Relaxed structures: MoSeTe

Sheets with different numbers of (100) layers were taken from layered MoSeTe, stacked as in the bulk. Indices refer to the conventional cell of the ordered crystal (Cm). On the hexagonal axes of the simpler crystal in which Se and Te aren't told apart, (100) is of the type {0001}. Each sheet stands free in vacuum, and its atoms and in-plane lattice relaxed.

A sheet of MoSeTe (Cm), 1 layer, relaxed in PBE+D3(BJ) (GPAW):
6
Lattice="5.8393 0 0 0 3.3833 0 0 0 16.7389" pbc="T T F"
Te 4.859 1.692 6.482
Se 1.945 0 6.749
Mo 3.888 0 8.37
Mo 0.968 1.692 8.363
Se 4.865 1.692 9.983
Te 1.939 0 10.25

A sheet of MoSeTe (Cm), 2 layers, relaxed in PBE+D3(BJ) (GPAW):
12
Lattice="5.8491 0 0 0 3.3824 0 0 0 23.2017" pbc="T T F"
Te 4.867 1.691 6.472
Se 1.953 0 6.739
Mo 0.968 1.691 8.349
Mo 3.9 0 8.359
Se 4.876 1.691 9.979
Te 1.943 0 10.226
Se 3.91 0 13.204
Se 0.97 1.691 13.212
Mo 1.955 0 14.83
Mo 4.873 1.691 14.837
Te 3.9 0 16.707
Te 0.98 1.691 16.701

A sheet of MoSeTe (Cm), 3 layers, relaxed in PBE+D3(BJ) (GPAW):
18
Lattice="5.8416 0 0 0 3.3803 0 0 0 30.0234" pbc="T T F"
Te 4.86 1.69 6.458
Se 1.949 0 6.725
Mo 3.894 0 8.347
Mo 0.966 1.69 8.336
Se 4.869 1.69 9.967
Te 1.94 0 10.215
Se 3.904 0 13.187
Se 0.974 1.69 13.201
Mo 1.959 0 14.823
Mo 4.864 1.69 14.818
Te 3.907 0 16.7
Te 0.971 1.69 16.684
Te 1.938 0 19.805
Se 4.867 1.69 20.049
Mo 3.893 0 21.671
Mo 0.964 1.69 21.682
Se 1.948 0 23.293
Te 4.858 1.69 23.56
